Computed properties of ScRuCoP2 (I-4m2)

The starting structure is a calculated one from the Alexandria database (agm005020245).

Structure relaxed by r2SCAN in our DFT code. Also run on that structure: the hybrid HSE06 (our DFT code). Relaxed separately: PBEsol (our DFT code) and the machine-learned potential MACE-MPA-0.

Computing times, on virtual CPUs of a shared AMD EPYC server
Method | k-points | One run
r2SCAN (our DFT code) | 10×10×10 | 44 s on 1 CPU
r2SCAN (VASP) | 10×10×10 | not given
PBEsol (our DFT code) | 10×10×10 | 34 s on 1 CPU
MS0 (VASP) | 10×10×10 | not given
r2SCAN+rVV10 (our DFT code) | 10×10×10 | 23 s on 1 CPU
HSE06 (our DFT code) | 10×10×10 | 48 s on 6 CPUs
MACE-MPA-0 | n/a | under 1 s on 1 CPU
PBEsol+DMFT (w2dynamics) | 10×10×10 | not given
One run is the wall time to compute the 5-atom cell from scratch, at fixed geometry with those k-points, plus any analysis of its bands, orbitals and charges, which differs between methods. DMFT's k-points and times are for primitive cells, which can have fewer atoms, and one run covers its bands and all the iterations of its loop.

The properties listed below are for a state with no moment on Co. The formation energy's elemental references include orthorhombic P. HSE06 tends to make a metal's bands too wide and its moments too large, so a GGA is often nearer to measurement. The density of states is a broadened average over interpolated bands, and can be 20% or more from the value at the Fermi level itself.

The crystal is tetragonal (I-4m2). Its primitive cell in JSON:
{"lattice_angstrom": [[0.0, -3.7986, 0.0], [-3.7986, 0.0, 0.0], [-1.8993, 1.8993, -4.7103]], "species": ["P", "P", "Sc", "Co", "Ru"], "fractional": [[0.6181, 0.3819, 0.2361], [0.3819, 0.6181, 0.7639], [0.0, 0.0, 0.0], [0.75, 0.75, 0.5], [0.25, 0.25, 0.5]]}

Property | r2SCAN | HSE06 | PBEsol | MACE-MPA-0
Formation energy (eV/atom) | −0.976 | n/a | −1.029 | −0.935
Volume per atom (Å³) | 13.59 | n/a | 13.41 | 13.69
Bulk modulus (GPa) | n/a | n/a | 199 | 167
Density of states at E_F (states/eV per atom) | 0.41 | 0.28 | 0.44 | n/a
Shear modulus (GPa) | n/a | n/a | 100 | 66
Debye temperature from elasticity (K) | n/a | n/a | 542 | 446
Highest phonon at Γ (cm⁻¹) | n/a | n/a | 521 | 427

It has no band gap in r2SCAN, and the states at the Fermi level are mainly Co d, Sc d and Ru d. It has none in HSE06 either. Dynamical mean-field theory (PBEsol+DMFT in w2dynamics; U = 7.3 eV and J = 0.88 eV on Co d; U = 4.7 eV and J = 0.62 eV on Ru d; a static U of 2 eV on P p) describes the paramagnet at 600 K. Such results depend on U and J, and some true Mott insulators stay metals. The paramagnet is a Fermi liquid. It has a mass enhancement of 1.2 and no large unscreened d moment.

At 0 K, PBEsol finds no imaginary vibration at the zone centre.